Relaxed structures: TiNiSi2

In TiNiSi2, one Ti atom in 8 was replaced by V, Nb or Hf. All runs used one cell of 32 atoms, in which the atoms and the lattice relaxed.

V substituting for Ti in TiNiSi2 (Pmmm), 1 in 8, relaxed in PBEsol:
{"group": "Fmmm", "cell": {"a": 7.561, "b": 13.903, "c": 15.016}, "sites": [["Ni", "16j", 0.25, 0.25, 0.1235], ["Ni", "16n", 0.2478, 0, 0.1249], ["Si", "16k", 0.25, 0.1252, 0.25], ["Si", "16m", 0, 0.1227, 0.1236], ["Si", "16m", 0, 0.1254, 0.3752], ["Si", "16o", 0.2471, 0.1229, 0], ["Ti", "4b", 0, 0, 0.5], ["Ti", "8c", 0, 0.25, 0.25], ["Ti", "8h", 0, 0.2495, 0.5], ["Ti", "8i", 0, 0, 0.2514], ["V", "4a", 0, 0, 0]]}

Nb substituting for Ti in TiNiSi2 (Pmmm), 1 in 8, relaxed in PBEsol:
{"group": "Fmmm", "cell": {"a": 7.585, "b": 14.0, "c": 15.092}, "sites": [["Nb", "4b", 0, 0, 0.5], ["Ni", "16j", 0.25, 0.25, 0.124], ["Ni", "16n", 0.2381, 0, 0.1283], ["Si", "16k", 0.25, 0.1253, 0.25], ["Si", "16m", 0, 0.1245, 0.1257], ["Si", "16m", 0, 0.1273, 0.3744], ["Si", "16o", 0.2464, 0.1261, 0], ["Ti", "4a", 0, 0, 0], ["Ti", "8c", 0, 0.25, 0.25], ["Ti", "8h", 0, 0.2485, 0.5], ["Ti", "8i", 0, 0, 0.2543]]}

Hf substituting for Ti in TiNiSi2 (Pmmm), 1 in 8, relaxed in PBEsol:
{"group": "Fmmm", "cell": {"a": 7.591, "b": 14.108, "c": 15.09}, "sites": [["Hf", "4a", 0, 0, 0], ["Ni", "16j", 0.25, 0.25, 0.1254], ["Ni", "16n", 0.238, 0, 0.3719], ["Si", "16k", 0.25, 0.1251, 0.25], ["Si", "16m", 0, 0.1245, 0.3743], ["Si", "16m", 0, 0.1287, 0.127], ["Si", "16o", 0.2439, 0.1279, 0.5], ["Ti", "4b", 0, 0, 0.5], ["Ti", "8c", 0, 0.25, 0.25], ["Ti", "8h", 0, 0.2477, 0], ["Ti", "8i", 0, 0, 0.2455]]}
